BeHg2Zn2Se5 (I-4m2)

This crystal was derived from MgHg2Zn2Se5 (I-4m2; itself made from MgHg4Te5 by substitution) by replacing Mg by Be.

Our DFT code relaxed the cell in HSE06, with our DFT code's soft PAW datasets, plane waves to 420 eV, Gaussian smearing of 0.02 eV, and energies, forces and stresses corrected to twice the k-points along each axis by r2SCAN's change. A copy was also relaxed with r2SCAN (our DFT code) and the machine-learned potential MACE-MPA-0.

Computing times, on virtual CPUs of a shared AMD EPYC server
Method | k-points | One run
HSE06 (our DFT code) | 4×4×4 | 2.5 min on 2 CPUs
r2SCAN (our DFT code) | 6×6×6 | 1.8 min on 1 CPU
r2SCAN+rVV10 (our DFT code) | 6×6×6 | 90 s on 1 CPU
mBEEF (VASP) | 6×6×6 | not given
HSEsol (our DFT code) | 4×4×4 | 3.3 min on 2 CPUs
MACE-MPA-0 | n/a | under 1 s on 1 CPU
One run is the wall time to compute the 10-atom cell from scratch, at fixed geometry with those k-points, plus any analysis of its bands, orbitals and charges, which differs between methods. Semilocal runs correct the energies, forces and stresses of HSE06 (our DFT code) and HSEsol (our DFT code) for a coarse k-mesh, and a single run's time leaves them out.

Spin-orbit coupling is left out of the properties listed below, though the crystal holds Hg. The HSE06 k-mesh is coarse, which can put its gap about 0.05 eV off.

data_BeHg2Zn2Se5
_symmetry_space_group_name_H-M 'I-4m2'
_symmetry_Int_Tables_number 119
_cell_length_a 4.041
_cell_length_b 4.041
_cell_length_c 29.528
_cell_angle_alpha 90
_cell_angle_beta 90
_cell_angle_gamma 90
loop_
_atom_site_label
_atom_site_fract_x
_atom_site_fract_y
_atom_site_fract_z
Be1 0 0 0.5
Zn1 0 0 0.2982
Se1 0 0.5 0.25
Se2 0.5 0 0.1541
Se3 0 0.5 0.0383
Hg1 0 0 0.0963

Property | HSE06 | r2SCAN | MACE-MPA-0
Band gap (eV) | 1.35 | 0.84 | n/a
Formation energy (eV/atom) | −0.617 | −0.583 | −0.492
Volume per atom (Å³) | 24.10 | 23.98 | 24.87
Bulk modulus (GPa) | n/a | n/a | 55
Harmonic-mean electron mass (m_e) | n/a | 0.089 | n/a
Harmonic-mean hole mass (m_e) | n/a | 0.19 | n/a

In HSE06 the gap is direct. VdW-DF-cx in the program VASP disagrees on the band gap, giving 0.36 eV. PBEsol in our DFT code disagrees on the band gap, giving 0.39 eV.

At 0 K, HSE06 finds no imaginary vibration at the zone centre.